Orthorhombic GdNi4Sn from first principles

This crystal was derived from YNi4Si (Cmmm) by replacing Si by Sn, then replacing Y by Gd.

How was it computed?
The geometry is from PBEsol (420 eV cutoff) under symmetry constraints. Values from the hybrid HSE12 and the machine-learned potential PET-OMat-S follow a separate relaxation.

Computing times, on virtual CPUs of a shared AMD EPYC server
Method | k-points | One run
PBEsol | 9×9×10 | 1.9 min on 2 CPUs
r2SCAN | 9×9×10 | 1.9 min on 6 CPUs
HSE12 | 7×7×8 | 16 min on 16 CPUs
PET-OMat-S | n/a | under 1 s on 1 CPU
One run is the wall time to compute the 6-atom cell from scratch, at fixed geometry with those k-points, plus any analysis of its bands, orbitals and charges, which differs between methods.

PBEsol: Without U the 4f levels lie too near the Fermi level. HSE12: An open 4f shell can settle in one of several states, which need not be the lowest. HSE12 tends to make a metal's bands too wide and its moments too large, so a GGA is often nearer to measurement. HSE12 is a refit of the screened hybrid HSE06, with more exact exchange. The density of states is a broadened average over interpolated bands, and can be 20% or more from the value at the Fermi level itself. Bulk GdNi4Sn was computed with parallel spins. At its relaxed geometry under PBEsol, the lower of two antiparallel starts ends within 15 meV per magnetic atom, so the true order is left open.

Where are the atoms?
{"space_group": "Cmmm (No. 65)", "abc_angstrom": [4.999, 8.776, 4.063], "angles": [90, 90, 90], "sites": [["Sn", "2c", 0, 0.5, 0.5], ["Ni", "4f", 0.25, 0.25, 0.5], ["Ni", "4i", 0, 0.3139, 0], ["Gd", "2a", 0, 0, 0]]}

What does the calculation predict?
Formation energy (eV/atom): PBEsol gives −0.414, PET-OMat-S gives −0.374
Spin moment per atom (μB): PBEsol gives 1.18, HSE12 gives 1.64
Volume per atom (Å³): PBEsol gives 14.86, PET-OMat-S gives 15.45
Bulk modulus (GPa): PBEsol gives 148, PET-OMat-S gives 127
Density of states at E_F (states/eV per atom): PBEsol gives 0.77, HSE12 gives 0.33
Shear modulus (GPa): PBEsol gives 65, PET-OMat-S gives 58

It has no band gap in PBEsol, and the states at the Fermi level are mainly Ni d. It has none in HSE12 either.

What is known of its stability?
At 0 K, PBEsol finds no imaginary vibration at the zone centre.